Relaxed structures: GaP

Films of GaP with (10-10) faces were cut to different thicknesses. Each has the bulk's composition, and bare surfaces. The in-plane lattice was held at the bulk's, and all atoms relaxed.

The (10-10) surface of GaP (P63mc), 13.5 Å film, relaxed in PBE:
16
Lattice="3.8819 0 0 0 6.3944 0 0 0 24.2089" pbc="T T F"
P 1.941 5.66 6.285
Ga 1.941 3.5 6.988
Ga 0 6.271 7.526
P 0 2.325 7.617
P 0 5.56 9.833
Ga 0 3.168 9.898
P 1.941 2.344 10.998
Ga 1.941 6.341 10.96
Ga 1.941 3.144 13.248
P 1.941 5.541 13.211
Ga 0 6.366 14.31
P 0 2.363 14.375
P 0 5.522 16.592
Ga 0 3.073 16.683
Ga 1.941 0.302 17.221
P 1.941 2.462 17.923

The (10-10) surface of GaP (P63mc), 16.8 Å film, relaxed in PBE:
20
Lattice="3.8819 0 0 0 6.3944 0 0 0 27.5716" pbc="T T F"
P 1.941 5.669 6.287
Ga 1.941 3.509 6.988
Ga 0 6.279 7.529
P 0 2.334 7.617
P 0 5.57 9.836
Ga 0 3.179 9.897
P 1.941 2.351 10.994
Ga 1.941 6.346 10.968
Ga 1.941 3.167 13.236
P 1.941 5.558 13.219
Ga 0 6.364 14.336
P 0 2.361 14.352
Ga 0 3.149 16.604
P 0 5.548 16.577
P 1.941 2.373 17.736
Ga 1.941 6.376 17.675
Ga 1.941 3.081 20.043
P 1.941 5.531 19.955
Ga 0 0.311 20.584
P 0 2.471 21.284
